Relaxed structures: ZnGa2SnN4

In ZnGa2SnN4, one Sn atom in 4 was replaced by V or Pb. All runs used one cell of 32 atoms, in which the atoms and the lattice relaxed.

V substituting for Sn in ZnGa2SnN4 (Pmm2), 1 in 4, spin-polarized, relaxed in r2SCAN:
{"group": "Fmm2", "cell": {"a": 12.971, "b": 13.024, "c": 9.253}, "sites": [["Ga", "16e", 0.1314, 0.1247, 0.1272], ["Ga", "16e", 0.1326, 0.1237, 0.6238], ["N", "8c", 0, 0.1166, 0.5024], ["N", "8c", 0, 0.1264, 0.0083], ["N", "8d", 0.1136, 0, 0.2477], ["N", "8d", 0.1283, 0, 0.743], ["N", "16e", 0.1261, 0.2492, 0.7406], ["N", "16e", 0.2487, 0.1244, 0.0057], ["Sn", "4a", 0, 0, 0.8712], ["Sn", "8c", 0, 0.2467, 0.3716], ["V", "4a", 0, 0, 0.3723], ["Zn", "8b", 0.25, 0.25, 0.3802], ["Zn", "8d", 0.2464, 0, 0.3805]]}

V substituting for Sn in ZnGa2SnN4 (Pmm2), 1 in 4, spin-polarized, relaxed in PBEsol:
{"group": "Fmm2", "cell": {"a": 12.956, "b": 13.019, "c": 9.235}, "sites": [["Ga", "16e", 0.1314, 0.1247, 0.1273], ["Ga", "16e", 0.1325, 0.1236, 0.6236], ["N", "8c", 0, 0.1157, 0.5016], ["N", "8c", 0, 0.1264, 0.0093], ["N", "8d", 0.1135, 0, 0.2494], ["N", "8d", 0.129, 0, 0.7431], ["N", "16e", 0.1268, 0.249, 0.7407], ["N", "16e", 0.2487, 0.1244, 0.0047], ["Sn", "4a", 0, 0, 0.8711], ["Sn", "8c", 0, 0.2467, 0.3715], ["V", "4a", 0, 0, 0.3723], ["Zn", "8b", 0.25, 0.25, 0.3802], ["Zn", "8d", 0.2464, 0, 0.3805]]}

Pb substituting for Sn in ZnGa2SnN4 (Pmm2), 1 in 4, relaxed in r2SCAN:
{"group": "Fmm2", "cell": {"a": 13.138, "b": 13.167, "c": 9.3}, "sites": [["Ga", "16e", 0.1335, 0.1256, 0.6269], ["Ga", "16e", 0.134, 0.1258, 0.1239], ["N", "8c", 0, 0.1246, 0.0091], ["N", "8c", 0, 0.1303, 0.5159], ["N", "8d", 0.1258, 0, 0.7414], ["N", "8d", 0.1323, 0, 0.2356], ["N", "16e", 0.1265, 0.2493, 0.2424], ["N", "16e", 0.2491, 0.1253, 0.5044], ["Pb", "4a", 0, 0, 0.3706], ["Sn", "4a", 0, 0, 0.8711], ["Sn", "8c", 0, 0.2494, 0.8713], ["Zn", "8b", 0.25, 0.25, 0.3801], ["Zn", "8d", 0.2491, 0, 0.8805]]}

Pb substituting for Sn in ZnGa2SnN4 (Pmm2), 1 in 4, relaxed in PBEsol:
{"group": "Fmm2", "cell": {"a": 13.125, "b": 13.156, "c": 9.287}, "sites": [["Ga", "16e", 0.1335, 0.1256, 0.6268], ["Ga", "16e", 0.134, 0.1258, 0.1239], ["N", "8c", 0, 0.1245, 0.0098], ["N", "8c", 0, 0.1301, 0.5165], ["N", "8d", 0.1266, 0, 0.7417], ["N", "8d", 0.1329, 0, 0.2361], ["N", "16e", 0.1272, 0.2493, 0.2426], ["N", "16e", 0.2491, 0.1253, 0.5034], ["Pb", "4a", 0, 0, 0.3705], ["Sn", "4a", 0, 0, 0.871], ["Sn", "8c", 0, 0.2494, 0.8712], ["Zn", "8b", 0.25, 0.25, 0.3801], ["Zn", "8d", 0.2491, 0, 0.8805]]}
